Relaxed structures: Hf3Ta2Se10

Sheets with different numbers of (001) layers were taken from layered Hf3Ta2Se10, stacked as in the bulk. Indices refer to the conventional cell of the ordered crystal (C2/m). On the hexagonal axes of the simpler crystal in which Hf and Ta aren't told apart, (001) is of the type {0001}. Each sheet stands free in vacuum, and its atoms and in-plane lattice relaxed.

Hf3Ta2Se10 (C2/m), relaxed in rVV10:
{"group": "C2/m", "cell": {"a": 31.936, "b": 3.681, "c": 6.239, "beta": 90.25}, "sites": [["Hf", "2a", 0, 0, 0], ["Hf", "4i", 0.1035, 0.5, 0.0073], ["Se", "4i", 0.0345, 0.5, 0.2604], ["Se", "4i", 0.0687, 0, 0.7467], ["Se", "4i", 0.1381, 0, 0.2654], ["Se", "4i", 0.1708, 0.5, 0.749], ["Se", "4i", 0.2335, 0.5, 0.2713], ["Ta", "4i", 0.2053, 0, 0.0028]]}

A sheet of Hf3Ta2Se10 (C2/m), 1 layer, relaxed in r2SCAN+D3(BJ):
15
Lattice="15.9095 -0.0005 0 -0.4173 3.6205 0 0 0 16.3853" pbc="T T F"
Se 8.38 0.966 6.537
Se 2.165 0.25 6.637
Se 14.621 1.685 6.602
Se 11.161 3.121 6.577
Se 5.171 2.43 6.653
Hf 0 0 8.193
Ta 6.447 0.743 8.213
Hf 12.448 1.435 8.158
Hf 3.044 2.185 8.227
Ta 9.045 2.877 8.173
Se 10.322 1.19 9.733
Se 13.327 3.371 9.748
Se 4.331 0.499 9.808
Se 0.871 1.935 9.783
Se 7.112 2.654 9.848

A sheet of Hf3Ta2Se10 (C2/m), 1 layer, relaxed in rVV10:
15
Lattice="16.0802 0 0 -0.4217 3.6584 0 0 0 16.3853" pbc="T T F"
Se 8.474 0.977 6.504
Se 11.284 3.154 6.547
Se 2.186 0.252 6.607
Se 14.778 1.703 6.573
Se 5.222 2.455 6.619
Hf 0 0 8.193
Ta 6.517 0.751 8.21
Hf 12.582 1.45 8.158
Hf 3.076 2.208 8.227
Ta 9.142 2.907 8.175
Se 4.374 0.504 9.839
Se 10.436 1.203 9.766
Se 0.88 1.955 9.812
Se 13.472 3.406 9.778
Se 7.185 2.682 9.882

A sheet of Hf3Ta2Se10 (C2/m), 2 layers, relaxed in r2SCAN+D3(BJ):
30
Lattice="15.8947 0 0 -0.4168 3.6163 0 0 0 22.6247" pbc="T T F"
Se 8.365 0.964 6.546
Se 2.166 0.25 6.633
Se 14.606 1.684 6.591
Se 11.143 3.117 6.573
Se 5.166 2.428 6.659
Hf 12.44 1.434 8.149
Hf 0.001 0 8.185
Ta 6.434 0.742 8.224
Hf 3.039 2.182 8.229
Ta 9.039 2.874 8.184
Se 10.322 1.19 9.734
Se 13.317 3.367 9.74
Se 4.323 0.498 9.814
Se 0.866 1.932 9.777
Se 7.111 2.652 9.854
Se 8.341 0.961 12.77
Se 14.586 1.681 12.848
Se 11.129 3.115 12.811
Se 2.135 0.246 12.885
Se 5.13 2.424 12.891
Ta 6.412 0.739 14.441
Hf 12.413 1.431 14.396
Ta 9.018 2.872 14.401
Hf 15.451 3.613 14.439
Hf 3.012 2.179 14.476
Se 10.286 1.186 15.966
Se 0.846 1.93 16.033
Se 13.285 3.364 15.992
Se 4.309 0.497 16.052
Se 7.087 2.649 16.079

A sheet of Hf3Ta2Se10 (C2/m), 2 layers, relaxed in rVV10:
30
Lattice="16.0768 0.0002 0 -0.4216 3.6573 0 0 0 22.6247" pbc="T T F"
Se 8.463 0.976 6.5
Se 11.274 3.152 6.533
Se 2.186 0.252 6.595
Se 14.774 1.703 6.556
Se 5.22 2.455 6.614
Hf 12.583 1.45 8.139
Hf 0 0 8.181
Ta 6.506 0.75 8.21
Hf 3.073 2.207 8.217
Ta 9.14 2.906 8.175
Se 4.368 0.503 9.834
Se 10.443 1.204 9.756
Se 0.876 1.954 9.801
Se 13.47 3.406 9.764
Se 7.188 2.681 9.877
Se 8.441 0.973 12.747
Se 14.753 1.701 12.824
Se 11.261 3.151 12.791
Se 2.159 0.249 12.861
Se 5.186 2.451 12.869
Ta 6.489 0.748 14.45
Hf 12.556 1.447 14.408
Ta 9.123 2.904 14.415
Hf 15.629 3.654 14.444
Hf 3.046 2.204 14.486
Se 10.409 1.2 16.011
Se 13.442 3.402 16.03
Se 4.355 0.502 16.092
Se 0.854 1.951 16.069
Se 7.165 2.679 16.125
